Crystal record: KZrF5 (Immm)

The starting structure is a calculated one from the Alexandria database (agm003757709).

r2SCAN: meta-GGA DFT (our DFT code), gave the structure
HSE06: hybrid DFT (VASP), at the r2SCAN geometry
PBEsol: plane-wave DFT (our DFT code), relaxed for itself
PET-MAD-S 1.6: machine-learned potential, relaxed for itself

Computing times, on virtual CPUs of a shared AMD EPYC server
Method | k-points | One run
r2SCAN (our DFT code) | 7×7×7 | 68 s on 1 CPU
PBEsol (our DFT code) | 7×7×7 | 32 s on 1 CPU
r2SCAN+SOC (our DFT code) | 7×7×7 | 52 s on 2 CPUs
DD-r2SCANH (VASP) | 4×4×4 | not given
HSE06 (VASP) | 4×4×4 | not given
HSE06+BSE (VASP) | 5×5×5 | not given
PET-MAD-S 1.6 | n/a | under 1 s on 1 CPU
One run is the wall time to compute the 7-atom cell from scratch, at fixed geometry with those k-points, plus any analysis of its bands, orbitals and charges, which differs between methods. One run of DD-r2SCANH (VASP) leaves out the run for its permittivity. The time of a method with +BSE in its name includes its semilocal bands and screening, but not the run whose gap it borrows.

The crystal is orthorhombic, Immm (No. 71), with a = 4.188 Å, b = 7.417 Å, c = 9.118 Å. Its sites are F 2d (0, 1/2, 0), 4h (1/2, 0.231, 0), 4i (0, 0, 0.284); K 2a (0, 0, 0); Zr 2c (0, 0, 1/2). K has 6 F at 2.59 to 2.71 Å; Zr has 6 F at 1.97 to 2.09 Å.

Property | Method and value
Band gap (eV) | r2SCAN gives 6.79, HSE06 gives 8.32, PBEsol gives 6.14
Formation energy (eV/atom) | r2SCAN gives −3.765, PBEsol gives −3.517, PET-MAD-S 1.6 gives −3.793
Volume per atom (Å³) | r2SCAN gives 20.23, PBEsol gives 20.24, PET-MAD-S 1.6 gives 20.09
Bulk modulus (GPa) | PBEsol gives 28
Mean electronic permittivity | r2SCAN gives 1.87, PBEsol gives 1.94
Shear modulus (GPa) | PBEsol gives 12

In r2SCAN the gap is direct; the valence edge is mainly F p; the conduction edge is mainly Zr d. The hybrid DD-r2SCANH in the program VASP disagrees on the band gap, giving 12.84 eV. Local-orbital LDA in the program SIESTA disagrees on the volume per atom, giving 18.56 Å³. Excitons were added by the Bethe-Salpeter equation (HSE06+BSE, in VASP), on PBEsol bands moved rigidly to the gap of HSE06. In tests, such excitons' binding energies lay up to 35% above those of published calculations. The ions are held still. In a polar crystal their screening weakens the real binding, at times severalfold if it is well under 1 eV. The equation's k-mesh and limited bands can put its refractive index 5% off, or 10% near the absorption edge. HSE06's gap is often 1 to 3 eV too narrow in a wide-gap crystal, and about 1 eV in a thin film, which puts the excitons too low by as much, and an index up to 15% too high. In HSE06+BSE, the lowest direct exciton's binding energy is 3.66 eV, the lowest bright exciton's energy is 6.81 eV and the mean refractive index at 589 nm is 1.45. The binding energy counts from the smallest direct gap, and that exciton is dark or weak.

At 0 K, r2SCAN finds no imaginary vibration at the zone centre, though local-orbital LDA in the program SIESTA finds it unstable, with imaginary vibration at the zone centre (down to 48i cm⁻¹).